Relaxed structures from a DFT study of interstitial H in SiC (F-43m)

They can include metastable forms, forms that only their symmetry keeps from distorting, and reference structures, such as a clean host or a free molecule. Many lattices were held, and may come from another functional.

A supercell with the defect (32 C, 1 H and 32 Si atoms, charge +1), relaxed in r2SCAN:
65
Lattice="0 8.7081 0 -8.7081 0 0 0 0 8.7081" pbc="T T T"
Si -2.188 2.188 0.005
Si -8.706 4.347 0.002
Si -4.343 4.341 0.003
Si -6.48 6.452 0.028
Si -2.19 6.523 0.001
Si -0.127 0.056 0.061
C -7.632 1.084 1.085
C -3.267 1.086 1.087
C -5.442 3.258 1.087
C -1.088 3.266 1.089
C -7.618 5.431 1.092
C -3.265 5.437 1.091
C -5.442 7.611 1.086
C -1.105 7.606 1.1
Si -2.188 0.004 2.189
Si -4.352 2.175 2.177
Si -0.005 2.188 2.188
Si -6.524 4.345 2.183
Si -2.175 4.353 2.181
Si -8.702 6.525 2.183
Si -4.348 6.525 2.183
Si -6.531 8.701 2.185
C -5.442 1.086 3.26
C -1.088 1.089 3.266
C -7.617 3.27 3.272
C -3.263 3.264 3.265
C -5.44 5.438 3.266
C -1.083 5.443 3.268
C -7.619 7.616 3.266
C -3.259 7.616 3.268
Si -8.707 0.001 4.347
Si -4.342 0.002 4.341
Si -6.524 2.182 4.346
Si -6.526 6.528 4.346
Si -2.175 2.181 4.354
Si -8.706 4.36 4.362
Si -4.348 4.352 4.353
Si -2.171 6.528 4.356
C -7.618 1.09 5.432
C -3.265 1.09 5.438
C -5.44 3.265 5.439
C -1.082 3.266 5.445
C -3.257 5.44 5.442
C -5.423 7.609 5.422
C -7.613 5.463 5.463
C -1.08 7.629 5.452
Si -6.476 0.025 6.446
Si -2.19 0 6.525
Si -8.701 2.181 6.527
Si -4.347 2.183 6.526
Si -6.526 4.347 6.53
Si -2.17 4.355 6.529
Si -4.342 6.524 6.527
Si -0.024 6.528 6.525
C -5.442 1.084 7.61
C -1.104 1.096 7.609
C -7.619 3.265 7.617
C -3.258 3.267 7.617
C -5.424 5.422 7.612
C -1.078 5.453 7.628
C -7.556 7.628 7.632
C -3.265 7.616 7.617
H -7.142 8.387 8.332
Si -6.532 2.185 8.701
Si -4.348 8.703 8.704

A supercell with the defect (108 C, 1 H and 108 Si atoms, charge +1), relaxed in r2SCAN:
217
Lattice="0 13.0622 0 -13.0622 0 0 0 0 13.0622" pbc="T T T"
Si -4.359 0.001 0.003
Si -6.532 2.177 0
Si -2.191 2.187 0.007
Si -8.709 4.355 0
Si -4.357 4.356 0.002
Si -0.005 4.358 0.002
Si -10.885 6.528 0.003
Si -6.53 6.529 0.002
Si -2.179 6.53 0.002
Si -8.699 8.696 0.007
Si -4.356 8.707 0.002
Si -0.001 8.698 0.006
Si -6.529 10.882 0.002
Si -2.189 10.886 0.006
Si -0.084 0.027 0.054
Si -10.859 10.802 0.054
C -11.984 1.085 1.088
C -7.625 1.086 1.086
C -3.271 1.089 1.092
C -9.8 3.261 1.086
C -5.446 3.265 1.089
C -1.092 3.267 1.09
C -11.976 5.442 1.09
C -7.621 5.44 1.089
C -3.268 5.443 1.09
C -9.797 7.616 1.092
C -5.443 7.618 1.09
C -1.092 7.619 1.09
C -11.983 9.776 1.11
C -7.619 9.794 1.09
C -3.268 9.795 1.09
C -9.802 11.964 1.088
C -5.445 11.973 1.09
C -1.111 11.966 1.11
Si -6.532 -0.001 2.178
Si -2.195 0.004 2.195
Si -8.711 2.176 2.177
Si -4.359 2.18 2.18
Si -0.007 2.185 2.186
Si -10.887 4.354 2.178
Si -6.533 4.354 2.178
Si -2.181 4.357 2.181
Si -8.707 6.527 2.18
Si -4.356 6.53 2.18
Si -0.002 6.529 2.18
Si -10.882 8.691 2.195
Si -6.53 8.705 2.181
Si -2.181 8.705 2.181
Si -8.702 10.879 2.186
Si -4.358 10.884 2.18
Si -0.006 10.88 2.193
Si -10.891 13.058 2.187
C -9.8 1.086 3.264
C -5.447 1.088 3.266
C -1.093 1.089 3.269
C -11.976 3.266 3.267
C -7.623 3.263 3.264
C -3.269 3.266 3.267
C -9.798 5.44 3.266
C -5.445 5.442 3.267
C -1.091 5.443 3.268
C -11.977 7.613 3.273
C -7.62 7.618 3.267
C -3.268 7.619 3.268
C -9.797 9.794 3.269
C -5.443 9.795 3.268
C -1.093 9.793 3.271
C -11.978 11.971 3.27
C -7.62 11.973 3.267
C -3.273 11.972 3.273
Si -8.708 0 4.355
Si -4.36 0.001 4.358
Si -0.004 0.001 4.358
Si -10.887 2.178 4.355
Si -6.533 2.178 4.354
Si -2.182 2.181 4.357
Si -8.708 4.354 4.354
Si -4.356 4.355 4.356
Si -0.003 4.357 4.357
Si -10.885 6.527 4.358
Si -6.531 6.53 4.356
Si -2.18 6.531 4.357
Si -8.706 8.705 4.357
Si -4.355 8.707 4.357
Si -0.003 8.704 4.359
Si -10.886 10.882 4.358
Si -6.53 10.884 4.357
Si -2.182 10.884 4.359
C -11.976 1.089 5.442
C -7.621 1.088 5.442
C -3.269 1.089 5.443
C -9.798 3.266 5.442
C -5.445 3.266 5.443
C -1.091 3.268 5.444
C -11.976 5.443 5.446
C -7.621 5.442 5.443
C -3.267 5.443 5.445
C -9.797 7.617 5.443
C -5.443 7.619 5.445
C -1.091 7.619 5.447
C -11.975 9.795 5.444
C -7.619 9.795 5.444
C -3.267 9.796 5.447
C -9.797 11.973 5.442
C -5.443 11.973 5.446
C -1.092 11.973 5.444
Si -10.885 0.002 6.525
Si -6.529 0.001 6.528
Si -2.181 0.001 6.529
Si -8.705 2.181 6.527
Si -4.356 2.179 6.531
Si -0.003 2.18 6.527
Si -10.885 4.358 6.528
Si -6.531 4.356 6.531
Si -2.179 4.357 6.533
Si -8.707 6.531 6.531
Si -4.354 6.532 6.533
Si -0.002 6.532 6.534
Si -10.885 8.705 6.529
Si -6.53 8.707 6.533
Si -2.179 8.708 6.534
Si -8.706 10.883 6.527
Si -4.354 10.885 6.534
Si -0.002 10.884 6.527
C -9.796 1.09 7.616
C -5.443 1.089 7.62
C -1.093 1.091 7.616
C -11.978 3.27 7.615
C -7.62 3.267 7.619
C -3.267 3.267 7.621
C -9.798 5.443 7.62
C -5.443 5.443 7.621
C -1.09 5.444 7.623
C -11.973 7.623 7.624
C -7.62 7.619 7.621
C -3.266 7.621 7.623
C -9.795 9.794 7.616
C -5.442 9.796 7.623
C -1.087 9.799 7.624
C -11.974 11.975 7.616
C -7.616 11.971 7.615
C -3.263 11.975 7.624
Si -8.69 0.007 8.689
Si -4.356 0.001 8.708
Si -0.007 0.002 8.689
Si -10.88 2.196 8.689
Si -6.528 2.181 8.705
Si -2.181 2.179 8.707
Si -8.705 4.359 8.705
Si -4.354 4.357 8.709
Si -0.003 4.357 8.708
Si -10.885 6.53 8.708
Si -6.53 6.532 8.709
Si -2.178 6.533 8.71
Si -8.707 8.705 8.707
Si -4.353 8.709 8.71
Si -0.002 8.709 8.708
Si -10.884 10.88 8.689
Si -6.529 10.884 8.708
Si -2.178 10.885 8.708
C -11.986 1.101 9.777
C -7.618 1.089 9.795
C -3.268 1.089 9.797
C -9.798 3.268 9.795
C -5.443 3.267 9.797
C -1.091 3.264 9.798
C -11.975 5.443 9.797
C -7.619 5.444 9.797
C -3.265 5.445 9.799
C -9.797 7.619 9.797
C -5.442 7.621 9.799
C -1.086 7.624 9.801
C -11.964 9.808 9.804
C -7.622 9.796 9.798
C -3.262 9.801 9.801
C -9.785 11.963 9.777
C -5.443 11.973 9.797
C -1.078 11.985 9.804
Si -10.823 0.063 10.751
Si -6.528 0 10.884
Si -2.189 0.003 10.887
Si -8.697 2.189 10.876
Si -4.357 2.179 10.886
Si -0.007 2.186 10.889
Si -10.886 4.358 10.884
Si -6.529 4.358 10.884
Si -2.18 4.356 10.886
Si -8.707 6.529 10.886
Si -4.352 6.535 10.886
Si -0.001 6.53 10.886
Si -10.883 8.698 10.887
Si -6.53 8.706 10.886
Si -2.172 8.714 10.885
Si -8.7 10.879 10.889
Si -4.357 10.885 10.886
Si -0.006 10.881 10.858
C -9.803 1.083 11.96
C -5.445 1.088 11.974
C -1.101 1.092 11.975
C -11.978 3.268 11.972
C -7.62 3.266 11.974
C -3.27 3.268 11.974
C -9.798 5.442 11.974
C -5.442 5.445 11.975
C -1.091 5.443 11.975
C -11.974 7.618 11.976
C -7.619 7.616 11.974
C -3.26 7.627 11.976
C -9.794 9.786 11.975
C -5.443 9.796 11.975
C -1.068 9.818 11.981
C -11.967 11.982 12.038
C -7.619 11.971 11.972
C -3.268 11.974 11.976
H -11.231 12.717 12.435
Si -10.894 2.189 13.06
Si -8.697 13.054 13.06

A supercell with the defect (32 C, 1 H and 32 Si atoms, charge +1), relaxed in HSE06 with r2SCAN's correction to the forces for the k-mesh:
65
Lattice="0 8.6873 0 -8.6873 0 0 0 0 8.6873" pbc="T T T"
Si -2.184 2.184 0.004
Si -4.335 4.333 0.002
Si -0.001 4.338 0.001
Si -6.468 6.435 0.028
Si -2.186 6.511 0.001
Si -0.12 0.053 0.052
C -7.617 1.081 1.082
C -3.263 1.083 1.084
C -5.433 3.251 1.085
C -1.09 3.258 1.087
C -7.605 5.417 1.091
C -3.261 5.424 1.089
C -5.433 7.592 1.084
C -1.105 7.589 1.097
Si -2.184 0.006 2.181
Si -4.344 2.172 2.17
Si -0.006 2.183 2.181
Si -6.511 4.336 2.177
Si -2.172 4.345 2.175
Si -8.684 6.512 2.176
Si -4.339 6.512 2.177
Si -6.519 8.682 2.179
C -5.433 1.083 3.252
C -1.09 1.086 3.259
C -7.603 3.263 3.265
C -3.259 3.256 3.257
C -5.431 5.425 3.259
C -1.084 5.43 3.261
C -7.605 7.598 3.258
C -3.254 7.598 3.261
Si -4.334 0.005 4.33
Si -0.001 0.004 4.335
Si -6.511 2.179 4.334
Si -2.172 2.178 4.342
Si -4.34 4.344 4.341
Si -6.512 6.514 4.334
Si -2.167 6.515 4.345
Si 0 4.352 4.35
C -7.605 1.089 5.418
C -3.262 1.088 5.426
C -5.431 3.257 5.427
C -1.084 3.259 5.432
C -3.253 5.428 5.43
C -5.416 7.592 5.411
C -1.079 7.611 5.442
C -7.597 5.45 5.451
Si -6.466 0.03 6.43
Si -2.186 0.003 6.508
Si -8.684 2.178 6.51
Si -4.339 2.18 6.509
Si -6.512 4.337 6.512
Si -2.166 4.348 6.512
Si -4.335 6.512 6.51
Si -0.022 6.514 6.51
C -5.434 1.082 7.593
C -1.105 1.095 7.591
C -7.605 3.257 7.599
C -3.254 3.26 7.6
C -5.416 5.41 7.594
C -1.078 5.441 7.612
C -7.547 7.621 7.624
C -3.261 7.598 7.599
H -7.079 8.348 8.329
Si -6.519 2.181 8.68
Si -4.339 8.684 8.682

A supercell with the defect (32 C, 1 H and 32 Si atoms, charge +1), relaxed in PBEsol with r2SCAN's correction to the forces for the k-mesh:
65
Lattice="0 8.7165 0 -8.7165 0 0 0 0 8.7165" pbc="T T T"
Si -0.107 0.043 0.046
Si -2.191 2.189 0.004
Si -4.352 4.349 0.004
Si -0.003 4.351 0.002
Si -6.497 6.454 0.036
Si -2.193 6.534 0.002
C -7.642 1.084 1.086
C -3.277 1.087 1.089
C -5.453 3.262 1.089
C -1.095 3.268 1.092
C -7.635 5.432 1.099
C -3.273 5.443 1.093
C -5.453 7.617 1.088
C -1.111 7.615 1.103
Si -2.192 0.006 2.188
Si -4.36 2.18 2.178
Si -0.007 2.189 2.186
Si -6.534 4.349 2.186
Si -2.181 4.359 2.183
Si -4.353 6.533 2.185
Si -0.001 6.534 2.185
Si -6.542 8.712 2.185
C -5.453 1.087 3.264
C -1.096 1.09 3.269
C -7.631 3.273 3.276
C -3.272 3.267 3.269
C -5.449 5.443 3.269
C -1.09 5.448 3.274
C -7.632 7.623 3.269
C -3.266 7.624 3.274
Si -4.35 0.005 4.345
Si -0.004 0.004 4.347
Si -6.533 2.188 4.348
Si -6.536 6.535 4.347
Si -2.18 2.185 4.357
Si -4.355 4.359 4.357
Si -0.002 4.366 4.365
Si -2.175 6.537 4.362
C -7.635 1.096 5.434
C -3.273 1.091 5.445
C -5.45 3.268 5.446
C -3.267 5.447 5.45
C -5.437 7.616 5.429
C -1.09 3.271 5.451
C -7.622 5.465 5.466
C -1.081 7.636 5.461
Si -6.492 0.036 6.442
Si -2.193 0.004 6.532
Si -4.353 2.188 6.532
Si -0.001 2.185 6.535
Si -6.536 4.351 6.535
Si -2.174 4.364 6.535
Si -4.352 6.534 6.534
Si -0.016 6.535 6.528
C -5.455 1.084 7.618
C -1.11 1.098 7.619
C -7.633 3.268 7.626
C -3.266 3.272 7.627
C -5.439 5.43 7.621
C -1.079 5.462 7.637
C -3.273 7.623 7.626
C -7.586 7.654 7.661
H -7.011 8.381 8.313
Si -6.543 2.188 8.711
Si -4.354 8.713 8.712
